Relaxed structures: Sb2Te3

In a sheet of Sb2Te3, every Sb atom was replaced by In or Bi. Each began in the structure of Sb2Te3, and the atoms and the in-plane lattice relaxed within its symmetry.

A sheet of Sb2Te3, relaxed in SCAN (VASP):
10
Lattice="0 -10.6987 0 4.2566 0 0 0 0 19.2902" pbc="T T F"
Te 1.064 -8.768 6.416
Sb 3.192 -10.295 7.737
Te 3.192 -5.207 7.731
Sb 1.064 -6.923 8.916
Te 1.064 -1.812 9.096
Te 3.192 -8.886 10.194
Sb 3.192 -3.775 10.374
Te 1.064 -5.491 11.559
Sb 1.064 -0.404 11.553
Te 3.192 -1.93 12.874

A sheet of In2Te3, relaxed in PBE (GPAW) (doubtful):
10
Lattice="0 -11.4706 0 4.2735 0 0 0 0 19.5779" pbc="T T F"
Te 1.068 -9.041 7.166
Te 3.205 -4.82 8.106
Te 1.068 -1.318 8.32
In 3.205 -10.691 8.457
In 1.068 -6.657 8.569
In 3.205 -4.813 11.009
In 1.068 -0.78 11.121
Te 3.205 -10.153 11.258
Te 1.068 -6.651 11.472
Te 3.205 -2.429 12.412

A sheet of Bi2Te3, relaxed in PBE (GPAW):
10
Lattice="0 -11.0684 0 4.4059 0 0 0 0 20.0645" pbc="T T F"
Te 1.101 -9.119 6.744
Bi 3.304 -10.68 8.115
Te 3.304 -5.414 8.06
Bi 1.101 -7.153 9.258
Te 1.101 -1.878 9.427
Te 3.304 -9.19 10.637
Bi 3.304 -3.915 10.806
Bi 1.101 -0.388 11.949
Te 1.101 -5.654 12.005
Te 3.304 -1.95 13.321

A sheet of Bi2Te3, relaxed in SCAN (VASP):
10
Lattice="0 -11.0134 0 4.3637 0 0 0 0 20.0645" pbc="T T F"
Te 1.091 -9.073 6.796
Te 3.273 -5.408 8.066
Bi 3.273 -10.599 8.187
Bi 1.091 -7.118 9.293
Te 1.091 -1.904 9.368
Te 3.273 -9.11 10.696
Bi 3.273 -3.896 10.772
Bi 1.091 -0.414 11.877
Te 1.091 -5.606 11.999
Te 3.273 -1.94 13.268

A sheet of In2Te3, held on the lattice of Sb2Te3, relaxed in PBE (GPAW):
10
Lattice="0 -10.7762 0 4.2815 0 0 0 0 19.2902" pbc="T T F"
Te 1.07 -8.554 6.832
Te 3.211 -4.455 7.985
In 3.211 -10.106 8.227
Te 1.07 -1.417 8.306
In 1.07 -6.281 8.402
In 3.211 -4.495 10.888
Te 3.211 -9.359 10.984
In 1.07 -0.67 11.063
Te 1.07 -6.321 11.305
Te 3.211 -2.222 12.458

A sheet of In2Te3, held on the lattice of Sb2Te3, relaxed in SCAN (VASP):
10
Lattice="0 -10.6992 0 4.256 0 0 0 0 19.2902" pbc="T T F"
Te 1.064 -8.512 6.87
Te 3.192 -4.499 7.968
In 3.192 -10.072 8.212
Te 1.064 -1.425 8.347
In 1.064 -6.285 8.461
In 3.192 -4.415 10.829
Te 3.192 -9.275 10.943
In 1.064 -0.627 11.078
Te 1.064 -6.2 11.322
Te 3.192 -2.187 12.421
